Sr2ZnAgP2 (P-6m2)

Sr2ZnAgP2 was modelled from Sr2PdAgP2 (P-6m2) by replacing Pd by Zn.

r2SCAN: meta-GGA DFT (our DFT code), gave the structure
PBEsol: plane-wave DFT (our DFT code), relaxed for itself

Computing times, on virtual CPUs of a shared AMD EPYC server
Method | k-points | One run
r2SCAN (our DFT code) | 11×11×5 | 53 s on 1 CPU
r2SCAN (VASP) | 11×11×5 | not given
PBEsol (our DFT code) | 11×11×5 | 33 s on 1 CPU
r2SCAN-L (VASP) | 11×11×5 | not given
SCAN (GPAW) | 11×11×5 | not given
HSE06 (our DFT code) | 10×10×5 | 60 s on 8 CPUs
One run is the wall time to compute the 6-atom cell from scratch, at fixed geometry with those k-points, plus any analysis of its bands, orbitals and charges, which differs between methods.

The formation energy's elemental references include orthorhombic P. The plasma energy is the unscreened one, from the bands' slopes on the Fermi surface, which was sampled on a fine grid of its own, and not on the k-mesh. It is not the plasmon's energy, which is shifted by transitions between bands. Among metals that have been measured, Drude fits to optical data mostly come within 10% of such values for simple and noble metals. They are up to about 40% lower for transition metals and their compounds, and lower still for strongly correlated ones. The mean over directions is a root mean square, and can be far from the value in any one direction: here the values in the basal plane and along c differ by a factor of up to 2.9. The product ρλ of resistivity and mean free path follows from the Fermi surface alone, which was sampled on a fine grid of its own, and not on the k-mesh. It assumes one mean free path λ for all electrons, and gives neither ρ nor λ by itself. The smaller it is, the less resistivity a thin film's or wire's surfaces add. As a guide to real films it is rough: among metals that have been measured, fits to resistivity against thickness match it for some, and are larger for most, at times tenfold. The mean over directions is a harmonic one, and can be far from the value in any one direction: here the values in the basal plane and along c differ by a factor of up to 5.0.

The crystal is hexagonal, P-6m2 (No. 187), with a = 4.256 Å, c = 8.827 Å. Its sites are P 1d (1/3, 2/3, 1/2), 1e (2/3, 1/3, 0); Sr 2g (0, 0, 0.260); Zn 1c (1/3, 2/3, 0); Ag 1f (2/3, 1/3, 1/2).

At 0 K, PBEsol finds an imaginary vibration in a supercell of 192 atoms, which may only come from too few k-points, though local-orbital PBEsol in the program SIESTA finds no imaginary vibration at the zone centre.

Property | r2SCAN | PBEsol
Formation energy (eV/atom) | −0.788 | −0.709
Volume per atom (Å³) | 23.08 | 22.28
Drude plasma energy (mean over directions), in eV | 3.07 | 3.24
Resistivity times mean free path, ρλ (mean over directions), in 10⁻¹⁶ Ω m² | 22.0 | 20.0

It has no band gap in r2SCAN. It has none in HSE06 either.